Relaxed structures: Hf3ZrFe4

Films of Hf3ZrFe4 with (110) faces were cut to different thicknesses. Each has the bulk's composition, and bare surfaces. The in-plane lattice was held at the bulk's, and all atoms relaxed.

The (110) surface of Hf3ZrFe4 (P4/mmm), 4.4 Å film, spin-polarized, relaxed in r2SCAN:
16
Lattice="12.5314 0 0 0 4.4284 0 0 0 15.1944" pbc="T T F"
Hf 0 2.214 6.341
Hf 3.107 2.214 6.338
Zr 6.266 2.214 6.271
Hf 9.425 2.214 6.338
Fe 1.569 0 6.845
Fe 10.963 0 6.845
Fe 4.705 0 6.878
Fe 7.826 0 6.878
Fe 1.569 2.214 8.35
Fe 4.705 2.214 8.316
Fe 7.826 2.214 8.316
Fe 10.963 2.214 8.35
Hf 0 0 8.853
Hf 3.107 0 8.856
Zr 6.266 0 8.923
Hf 9.425 0 8.856

The (110) surface of Hf3ZrFe4 (P4/mmm), 4.4 Å film, spin-polarized, relaxed in PBEsol:
16
Lattice="12.4075 0 0 0 4.3924 0 0 0 15.1944" pbc="T T F"
Hf 3.045 2.196 6.427
Zr 6.204 2.196 6.358
Hf 9.362 2.196 6.427
Hf 0 2.196 6.455
Fe 1.551 0 6.781
Fe 10.857 0 6.781
Fe 4.66 0 6.881
Fe 7.747 0 6.881
Fe 4.66 2.196 8.313
Fe 7.747 2.196 8.313
Fe 1.551 2.196 8.414
Fe 10.857 2.196 8.414
Hf 0 0 8.74
Hf 3.045 0 8.767
Zr 6.204 0 8.837
Hf 9.362 0 8.767

The (110) surface of Hf3ZrFe4 (P4/mmm), 6.6 Å film, spin-polarized, relaxed in r2SCAN:
24
Lattice="12.5314 0 0 0 4.4284 0 0 0 17.3888" pbc="T T F"
Zr 6.266 2.214 6.289
Hf 0 2.214 6.41
Hf 3.111 2.214 6.408
Hf 9.42 2.214 6.408
Fe 1.557 0 6.523
Fe 4.684 0 6.536
Fe 7.848 0 6.536
Fe 10.975 0 6.523
Hf 0 0 8.694
Hf 3.106 0 8.694
Zr 6.266 0 8.694
Hf 9.425 0 8.694
Fe 1.554 2.214 8.694
Fe 4.675 2.214 8.694
Fe 7.857 2.214 8.694
Fe 10.977 2.214 8.694
Fe 1.557 0 10.865
Fe 4.684 0 10.852
Fe 7.848 0 10.852
Fe 10.975 0 10.865
Hf 0 2.214 10.979
Hf 3.111 2.214 10.98
Hf 9.42 2.214 10.98
Zr 6.266 2.214 11.1

The (110) surface of Hf3ZrFe4 (P4/mmm), 6.6 Å film, spin-polarized, relaxed in PBEsol:
24
Lattice="12.4075 0 0 0 4.3924 0 0 0 17.3888" pbc="T T F"
Zr 6.204 2.196 6.398
Hf 0 2.196 6.477
Hf 3.092 2.196 6.486
Hf 9.316 2.196 6.486
Fe 1.543 0 6.646
Fe 10.864 0 6.646
Fe 4.647 0 6.653
Fe 7.761 0 6.653
Hf 0 0 8.694
Hf 3.093 0 8.694
Zr 6.204 0 8.694
Hf 9.314 0 8.694
Fe 1.549 2.196 8.694
Fe 4.635 2.196 8.694
Fe 7.772 2.196 8.694
Fe 10.858 2.196 8.694
Fe 1.543 0 10.742
Fe 4.647 0 10.736
Fe 7.761 0 10.736
Fe 10.864 0 10.742
Hf 0 2.196 10.912
Hf 3.092 2.196 10.903
Hf 9.316 2.196 10.903
Zr 6.204 2.196 10.991

The (110) surface of Hf3ZrFe4 (P4/mmm), 8.8 Å film, spin-polarized, relaxed in r2SCAN:
32
Lattice="12.5314 0 0 0 4.4284 0 0 0 19.5832" pbc="T T F"
Zr 6.266 2.214 6.297
Hf 0 2.214 6.417
Hf 3.11 2.214 6.414
Hf 9.421 2.214 6.414
Fe 1.558 0 6.506
Fe 4.667 0 6.5
Fe 7.864 0 6.5
Fe 10.973 0 6.506
Fe 1.556 2.214 8.624
Fe 4.677 2.214 8.597
Fe 7.855 2.214 8.597
Fe 10.975 2.214 8.624
Hf 0 0 8.688
Hf 3.115 0 8.688
Zr 6.266 0 8.66
Hf 9.417 0 8.688
Hf 0 2.214 10.895
Hf 3.115 2.214 10.895
Zr 6.266 2.214 10.923
Hf 9.417 2.214 10.895
Fe 1.556 0 10.959
Fe 4.677 0 10.986
Fe 7.855 0 10.986
Fe 10.975 0 10.959
Fe 1.558 2.214 13.077
Fe 4.667 2.214 13.084
Fe 7.864 2.214 13.084
Fe 10.973 2.214 13.077
Hf 0 0 13.167
Hf 3.11 0 13.17
Hf 9.421 0 13.17
Zr 6.266 0 13.286

The (110) surface of Hf3ZrFe4 (P4/mmm), 8.8 Å film, spin-polarized, relaxed in PBEsol:
32
Lattice="12.4075 0 0 0 4.3924 0 0 0 19.5832" pbc="T T F"
Zr 6.204 2.196 6.399
Hf 0 2.196 6.479
Hf 3.09 2.196 6.484
Hf 9.318 2.196 6.484
Fe 1.544 0 6.666
Fe 4.64 0 6.663
Fe 7.767 0 6.663
Fe 10.863 0 6.666
Fe 4.638 2.196 8.646
Fe 7.769 2.196 8.646
Hf 0 0 8.698
Hf 3.095 0 8.699
Zr 6.204 0 8.678
Hf 9.312 0 8.699
Fe 1.548 2.196 8.658
Fe 10.859 2.196 8.658
Fe 1.548 0 10.925
Fe 4.638 0 10.938
Fe 7.769 0 10.938
Fe 10.859 0 10.925
Hf 0 2.196 10.886
Hf 3.095 2.196 10.884
Zr 6.204 2.196 10.905
Hf 9.312 2.196 10.884
Fe 1.544 2.196 12.917
Fe 4.64 2.196 12.92
Fe 7.767 2.196 12.92
Fe 10.863 2.196 12.917
Hf 0 0 13.104
Hf 3.09 0 13.099
Hf 9.318 0 13.099
Zr 6.204 0 13.185

The (110) surface of Hf3ZrFe4 (P4/mmm), 11.0 Å film, relaxed in r2SCAN:
40
Lattice="12.5314 0 0 0 4.4284 0 0 0 21.7777" pbc="T T F"
Zr 6.266 2.214 6.338
Hf 0 2.214 6.452
Hf 3.12 2.214 6.458
Hf 9.411 2.214 6.458
Fe 1.558 0 6.667
Fe 4.684 0 6.657
Fe 7.847 0 6.657
Fe 10.973 0 6.667
Zr 6.266 0 8.638
Hf 0 0 8.675
Hf 3.125 0 8.676
Hf 9.406 0 8.676
Fe 1.562 2.214 8.682
Fe 4.68 2.214 8.665
Fe 7.851 2.214 8.665
Fe 10.969 2.214 8.682
Fe 1.562 0 10.889
Fe 4.683 0 10.889
Fe 7.849 0 10.889
Fe 10.969 0 10.889
Hf 0 2.214 10.889
Hf 3.126 2.214 10.889
Zr 6.266 2.214 10.889
Hf 9.406 2.214 10.889
Hf 0 0 13.102
Hf 3.125 0 13.102
Zr 6.266 0 13.139
Hf 9.406 0 13.102
Fe 1.562 2.214 13.096
Fe 4.68 2.214 13.113
Fe 7.851 2.214 13.113
Fe 10.969 2.214 13.096
Fe 1.558 0 15.111
Fe 4.684 0 15.121
Fe 7.847 0 15.121
Fe 10.973 0 15.111
Hf 0 2.214 15.326
Hf 3.12 2.214 15.32
Hf 9.411 2.214 15.32
Zr 6.266 2.214 15.44

The (110) surface of Hf3ZrFe4 (P4/mmm), 11.0 Å film, relaxed in PBEsol:
40
Lattice="12.4075 0 0 0 4.3924 0 0 0 21.7777" pbc="T T F"
Zr 6.204 2.196 6.396
Hf 0 2.196 6.489
Hf 3.088 2.196 6.495
Hf 9.32 2.196 6.495
Fe 1.541 0 6.699
Fe 4.642 0 6.692
Fe 7.766 0 6.692
Fe 10.866 0 6.699
Hf 0 0 8.696
Hf 3.095 0 8.695
Zr 6.204 0 8.661
Hf 9.312 0 8.695
Fe 1.548 2.196 8.694
Fe 4.638 2.196 8.676
Fe 7.77 2.196 8.676
Fe 10.859 2.196 8.694
Fe 1.548 0 10.889
Fe 4.642 0 10.889
Fe 7.766 0 10.889
Fe 10.86 0 10.889
Hf 0 2.196 10.889
Hf 3.097 2.196 10.889
Zr 6.204 2.196 10.889
Hf 9.31 2.196 10.889
Hf 0 0 13.082
Hf 3.095 0 13.082
Zr 6.204 0 13.117
Hf 9.312 0 13.082
Fe 1.548 2.196 13.084
Fe 4.638 2.196 13.102
Fe 7.77 2.196 13.102
Fe 10.859 2.196 13.084
Fe 1.541 0 15.078
Fe 4.642 0 15.086
Fe 7.766 0 15.086
Fe 10.866 0 15.078
Hf 0 2.196 15.289
Hf 3.088 2.196 15.283
Hf 9.32 2.196 15.283
Zr 6.204 2.196 15.381
